Relaxed structures: CaRh2B2

Films of CaRh2B2 with (010) faces were cut to different thicknesses. Each has the bulk's composition, and bare surfaces. The in-plane lattice was held at the bulk's, and all atoms relaxed.

CaRh2B2 (Fddd), relaxed in r2SCAN:
{"group": "Fddd", "origin": 2, "cell": {"a": 5.926, "b": 9.225, "c": 10.509}, "sites": [["B", "16f", 0.125, 0.3012, 0.125], ["Ca", "8b", 0.125, 0.125, 0.625], ["Rh", "16g", 0.125, 0.125, 0.2555]]}

CaRh2B2 (Fddd), relaxed in PBEsol:
{"group": "Fddd", "origin": 2, "cell": {"a": 5.874, "b": 9.174, "c": 10.5}, "sites": [["B", "16f", 0.125, 0.3017, 0.125], ["Ca", "8b", 0.125, 0.125, 0.625], ["Rh", "16g", 0.125, 0.125, 0.2547]]}

CaRh2B2 (Fddd), relaxed in r2SCAN+SOC:
{"group": "Fddd", "origin": 2, "cell": {"a": 5.925, "b": 9.225, "c": 10.51}, "sites": [["B", "16f", 0.125, 0.3012, 0.125], ["Ca", "8b", 0.125, 0.125, 0.625], ["Rh", "16g", 0.125, 0.125, 0.2554]]}

The (010) surface of CaRh2B2 (Fddd), 4.6 Å film, relaxed in r2SCAN:
10
Lattice="6.0322 -0.0208 0 -2.8925 5.1716 0 0 0 16.6403" pbc="T T F"
B 0 0 6.772
Ca 3.016 -0.01 7.093
Rh -0.153 1.876 7.16
Rh 3.292 3.275 7.16
B 1.57 2.575 8.036
B -1.446 2.586 8.604
Ca 0 0 9.547
Rh 2.863 1.866 9.48
Rh 0.276 3.285 9.48
B 3.016 -0.01 9.868

The (010) surface of CaRh2B2 (Fddd), 4.6 Å film, relaxed in PBEsol:
10
Lattice="6.0152 -0.0012 0 -2.8678 5.1273 0 0 0 16.6403" pbc="T T F"
B 0 0 6.798
Ca 3.008 -0.001 7.088
Rh -0.195 1.87 7.185
Rh 3.342 3.256 7.185
B 1.574 2.563 7.952
B -1.434 2.564 8.689
Rh 2.813 1.87 9.456
Rh 0.334 3.256 9.456
Ca 0 0 9.552
B 3.008 -0.001 9.843

The (010) surface of CaRh2B2 (Fddd), 4.6 Å film, relaxed in r2SCAN+SOC:
10
Lattice="6.032 -0.0216 0 -2.8931 5.1726 0 0 0 16.6403" pbc="T T F"
B 0 0 6.774
Ca 3.016 -0.011 7.091
Rh -0.155 1.876 7.161
Rh 3.294 3.275 7.161
B 1.569 2.576 8.032
B -1.447 2.586 8.608
Ca 0 0 9.549
Rh 2.861 1.866 9.479
Rh 0.278 3.285 9.479
B 3.016 -0.011 9.866

The (010) surface of CaRh2B2 (Fddd), 6.9 Å film, relaxed in r2SCAN:
15
Lattice="6.0322 -0.0208 0 -2.8925 5.1716 0 0 0 18.9342" pbc="T T F"
B 0 0 6.727
Ca 3.016 -0.01 7.068
Rh 0.293 1.868 7.167
Rh 2.847 3.283 7.167
B -1.446 2.586 7.879
B 1.57 2.575 8.673
Ca 0 0 9.467
Rh 3.357 1.878 9.467
Rh -0.218 3.273 9.467
B 3.016 -0.01 10.261
B -1.446 2.586 11.055
Rh 4.287 0.707 11.768
Rh -1.147 4.443 11.768
Ca 1.57 2.575 11.866
B 0 0 12.207

The (010) surface of CaRh2B2 (Fddd), 6.9 Å film, relaxed in PBEsol:
15
Lattice="6.0152 -0.0012 0 -2.8678 5.1273 0 0 0 18.9342" pbc="T T F"
B 0 0 6.745
Ca 3.008 -0.001 7.096
Rh 0.314 1.865 7.177
Rh 2.834 3.261 7.177
B -1.434 2.564 7.877
B 1.574 2.563 8.689
Ca 0 0 9.467
Rh 3.364 1.881 9.467
Rh -0.216 3.245 9.467
B 3.008 -0.001 10.245
B -1.434 2.564 11.057
Rh 4.262 0.708 11.757
Ca 1.574 2.563 11.838
Rh -1.115 4.419 11.757
B 0 0 12.189

The (010) surface of CaRh2B2 (Fddd), 6.9 Å film, relaxed in r2SCAN+SOC:
15
Lattice="6.032 -0.0216 0 -2.8931 5.1726 0 0 0 18.9342" pbc="T T F"
B 0 0 6.727
Ca 3.016 -0.011 7.068
Rh 0.294 1.869 7.168
Rh 2.845 3.282 7.168
B -1.447 2.586 7.879
B 1.569 2.576 8.675
Ca 0 0 9.467
Rh 3.357 1.878 9.467
Rh -0.218 3.273 9.467
B 3.016 -0.011 10.26
B -1.447 2.586 11.056
Rh 4.286 0.706 11.766
Rh -1.147 4.445 11.766
Ca 1.569 2.576 11.866
B 0 0 12.207

The (010) surface of CaRh2B2 (Fddd), 9.2 Å film, relaxed in r2SCAN:
20
Lattice="6.0322 -0.0208 0 -2.8925 5.1716 0 0 0 21.2281" pbc="T T F"
B 0 0 6.746
Ca 3.016 -0.01 7.061
Rh 0.303 1.874 7.163
Rh 2.836 3.277 7.163
B -1.446 2.586 7.867
B 1.57 2.575 8.666
Ca 0 0 9.48
Rh 3.384 1.882 9.458
Rh -0.244 3.269 9.458
B 3.016 -0.01 10.128
B -1.446 2.586 11.101
Ca 1.57 2.575 11.748
Rh 4.218 0.673 11.77
Rh -1.079 4.478 11.77
B 0 0 12.562
B 3.016 -0.01 13.361
Rh 1.267 0.701 14.065
Rh 1.873 4.449 14.065
Ca -1.446 2.586 14.167
B 1.57 2.575 14.482

The (010) surface of CaRh2B2 (Fddd), 9.2 Å film, relaxed in PBEsol:
20
Lattice="6.0152 -0.0012 0 -2.8678 5.1273 0 0 0 21.2281" pbc="T T F"
B 0 0 6.77
Ca 3.008 -0.001 7.094
Rh 0.326 1.87 7.181
Rh 2.822 3.256 7.181
B -1.434 2.564 7.866
B 1.574 2.563 8.696
Ca 0 0 9.488
Rh 3.389 1.883 9.462
Rh -0.242 3.243 9.462
B 3.008 -0.001 10.13
B -1.434 2.564 11.098
Ca 1.574 2.563 11.74
Rh 4.2 0.678 11.766
Rh -1.052 4.448 11.766
B 0 0 12.532
B 3.008 -0.001 13.362
Rh 1.248 0.693 14.047
Rh 1.899 4.433 14.047
Ca -1.434 2.564 14.134
B 1.574 2.563 14.458

The (010) surface of CaRh2B2 (Fddd), 9.2 Å film, relaxed in r2SCAN+SOC:
20
Lattice="6.032 -0.0216 0 -2.8931 5.1726 0 0 0 21.2281" pbc="T T F"
B 0 0 6.748
Ca 3.016 -0.011 7.06
Rh 0.304 1.875 7.163
Rh 2.835 3.277 7.163
B -1.447 2.586 7.866
B 1.569 2.576 8.668
Ca 0 0 9.481
Rh 3.383 1.882 9.458
Rh -0.245 3.269 9.458
B 3.016 -0.011 10.127
B -1.447 2.586 11.101
Ca 1.569 2.576 11.748
Rh 4.218 0.672 11.77
Rh -1.079 4.479 11.77
B 0 0 12.561
B 3.016 -0.011 13.362
Rh 1.266 0.701 14.065
Rh 1.873 4.45 14.065
Ca -1.447 2.586 14.168
B 1.569 2.576 14.481
